Sn3Pb3Si2 (P3m1)

This crystal was built from Sn3Ge3Si2 (P3m1; itself made from Ge by substitution) by replacing Ge by Pb.

GPAW relaxed the cell in PBE, with GPAW's PBE PAW data sets, plane waves to 550 eV, Gaussian smearing of 0.1 eV. A copy was also relaxed with the machine-learned potential SevenNet-l3i5 and r2SCAN (VASP).

Computing times, on virtual CPUs of a shared server
Method | k-points | One run
PBE (GPAW) | 7×7×2 | 2.5 min on 2 CPUs
r2SCAN (VASP) | 7×7×2 | not given
SevenNet-l3i5 | n/a | under 1 s on 1 CPU
One run is the wall time to compute the 8-atom cell from scratch, at fixed geometry with those k-points, plus any analysis of its bands, orbitals and charges, which differs between methods.

The crystal is trigonal, P3m1 (No. 156), with a = 4.578 Å, c = 15.169 Å. Its sites are Si 1a (0, 0, 0.0823), 1c (2/3, 1/3, 0.8475); Pb 1a (0, 0, 0.9033), 1b (1/3, 2/3, 0.3381), 1b (1/3, 2/3, 0.1366); Sn 1a (0, 0, 0.4164), 1a (0, 0, 0.6033), 1c (2/3, 1/3, 0.6726).

Formation energy (eV/atom): PBE gives 0.269, SevenNet-l3i5 gives 0.277, r2SCAN gives 0.279
Volume per atom (Å³): PBE gives 34.42, SevenNet-l3i5 gives 35.13, r2SCAN gives 33.66
Bulk modulus (GPa): SevenNet-l3i5 gives 40

It has no band gap in PBE.

At 0 K, SevenNet-l3i5 finds a vibration that is very soft or unstable. In PBE it is unstable against its elements.